Orthorhombic CoNi3Ge2O8 from first principles

The starting structure is that of Mg3FeSi2O8 (Pmc21), with Fe replaced by Co, Si replaced by Ge, and Mg replaced by Ni.

VASP relaxed the atoms and the lattice in PBE+U, with PBE PAW potentials (O, Co, Ni_pv, Ge_d), a 520 eV cutoff, Gaussian smearing of 0.05 eV, U = 3.32 eV on Co d, U = 6.2 eV on Ni d and 4×5×2 k-points along the computed cell's own vectors. r2SCAN was run once at that geometry, with no U, from the same starting spins. The spins are collinear and spin–orbit coupling is left out, so no moment has an orbital part. An atom's moment is the part within a sphere round it, so the atoms' moments needn't add up to the cell's. In a test, such moments on V to Ni lay typically 0.2 to 0.4 μB from measured ordered moments. In a test, a search of spin orders like the one below ended with antiparallel spins for three in four known antiferromagnets, and with parallel ones for seven in eight ferromagnets.

Computing times, on virtual CPUs of a shared Intel Xeon server
Method | k-points | Work | Runs | Total CPU time
PBE+U (VASP) | 4×5×2 | 1 cell of 28 atoms, relaxed | 7 | 8.5 h
r2SCAN (VASP) | 4×5×2 | 1 cell of 28 atoms, fixed geometry | 1 | 2.1 h
A total includes any relaxation, mostly from another method's geometry, and further runs for band edges, spin states, other properties or references, whose cells and meshes can differ.

The PBE+U formation energy is against the pure elements, each relaxed by the same method but with no U on Co or Ni. It includes the fitted corrections of Wang et al. (2021) that the Materials Project uses: −0.687 eV for each O, −1.638 eV for each Co and −2.541 eV for each Ni. In a test on known compounds, such values lay typically 0.05 eV per atom from measured enthalpies, and over 0.18 in one case of ten. It doesn't show whether the crystal is stable against other compounds.

The crystal is orthorhombic (Pmc21). Its 28-atom cell in JSON:
{"lattice_angstrom": [[6.0463, 0.0, 0.0], [0.0, 4.9524, 0.0], [0.0, 0.0, 10.3565]], "species": ["O", "O", "O", "O", "O", "O", "O", "O", "O", "O", "O", "O", "O", "O", "O", "O", "Co", "Co", "Ni", "Ni", "Ni", "Ni", "Ni", "Ni", "Ge", "Ge", "Ge", "Ge"], "fractional": [[0.7327, 0.5178, 0.3369], [0.2673, 0.4822, 0.8369], [0.2312, 0.9911, 0.6635], [0.7688, 0.0089, 0.1635], [0.7688, 0.9911, 0.6635], [0.2312, 0.0089, 0.1635], [0.2673, 0.5178, 0.3369], [0.7327, 0.4822, 0.8369], [0.5, 0.045, 0.4073], [0.5, 0.955, 0.9073], [0.0, 0.462, 0.5937], [0.0, 0.538, 0.0937], [0.5, 0.4763, 0.0618], [0.5, 0.5237, 0.5618], [0.0, 0.0186, 0.9374], [0.0, 0.9814, 0.4374], [0.5, 0.2492, 0.227], [0.5, 0.7508, 0.727], [0.0, 0.2543, 0.7724], [0.0, 0.7457, 0.2724], [0.7505, 0.2534, 0.5001], [0.2495, 0.7466, 0.0001], [0.2495, 0.2534, 0.5001], [0.7505, 0.7466, 0.0001], [0.5, 0.6899, 0.4053], [0.5, 0.3101, 0.9053], [0.0, 0.8174, 0.5939], [0.0, 0.1826, 0.0939]]}

Spin moments in μB, in the same order of atoms:
PBE+U: 0.03 −0.03 0.03 −0.03 0.03 −0.03 0.03 −0.03 0.08 −0.08 0.07 −0.07 −0.03 0.03 −0.04 0.04 2.73 −2.73 1.79 −1.79 1.78 −1.78 1.78 −1.78 0.00 0.00 0.00 0.00
r2SCAN: 0.04 −0.04 0.05 −0.05 0.05 −0.05 0.04 −0.04 0.11 −0.11 0.11 −0.11 −0.05 0.05 −0.06 0.06 2.68 −2.68 1.68 −1.68 1.66 −1.66 1.66 −1.66 0.00 0.00 0.00 0.00

Property | Method and value
Net spin moment of the 28-atom cell | PBE+U gives 0.00 μB, r2SCAN gives 0.00 μB
Formation energy | PBE+U gives −1.654 eV/atom
Volume | PBE+U gives 11.08 Å³ per atom

In PBE+U the state given has antiparallel spins that cancel, and a gap at the computed k-points. Its spins started with sizes of 4 μB on Co and 3 μB on Ni. The crystal was first relaxed from a start with parallel spins, and two other patterns of signs were then tried at that geometry. The lower lay 13 meV per atom of Co or Ni below the first state, so it was relaxed in its turn and is the one given. The first had parallel spins, with a net moment of 18.00 μB for this cell. An order that wasn't tried may lie lower. The relaxation kept the symmetry of the atoms and their starting spins. Any distortions of under 0.02 Å were then averaged out.